Crystal record: Cu2NCl (R-3m)

Cu2NCl was derived from Zn2NCl (R-3m; itself made from MgS by substitution) by replacing Zn by Cu.

VASP relaxed the cell in PBE, with PBE PAW potentials (N, Cl, Cu), a 520 eV cutoff, Gaussian smearing of 0.1 eV. A copy was also relaxed with the machine-learned potential PET-OMAD-S.

Computing times, on virtual CPUs of a shared Intel Xeon (Granite Rapids) server
Method | k-points | One run
PBE (VASP) | 14×14×14 | 2.6 min on 1 CPU
PET-OMAD-S | n/a | under 1 s on 1 CPU
One run is the wall time to compute the 4-atom cell from scratch, at fixed geometry with those k-points, plus any analysis of its bands, orbitals and charges, which differs between methods.

A machine-learned potential finds that this structure, once disturbed, distorts and gains at least 101 meV per atom. The density of states is a broadened average over interpolated bands, and can be 20% or more from the value at the Fermi level itself. The Fermi velocity is from interpolated bands, which at times puts it 10 to 20% too low.

data_Cu2NCl
_symmetry_space_group_name_H-M 'R-3m'
_symmetry_Int_Tables_number 166
_cell_length_a 3.193
_cell_length_b 3.193
_cell_length_c 17.175
_cell_angle_alpha 90
_cell_angle_beta 90
_cell_angle_gamma 120
loop_
_atom_site_label
_atom_site_fract_x
_atom_site_fract_y
_atom_site_fract_z
N1 0 0 0
Cl1 0 0 0.5
Cu1 0 0 0.2748

At 0 K, PET-OMAD-S finds it unstable, with imaginary vibration at the zone centre (down to 61i cm⁻¹). In PBE it is unstable against its elements.

Property | Method and value
Formation energy (eV/atom) | PBE gives 0.417, PET-OMAD-S gives 0.328
Volume per atom (Å³) | PBE gives 12.64, PET-OMAD-S gives 12.00
Bulk modulus (GPa) | PET-OMAD-S gives 117
Density of states at E_F (states/eV per atom) | PBE gives 0.80
Mean Fermi velocity (10⁵ m/s) | PBE gives 2.8

It has no band gap in PBE, and the states at the Fermi level are mainly Cu d and N p.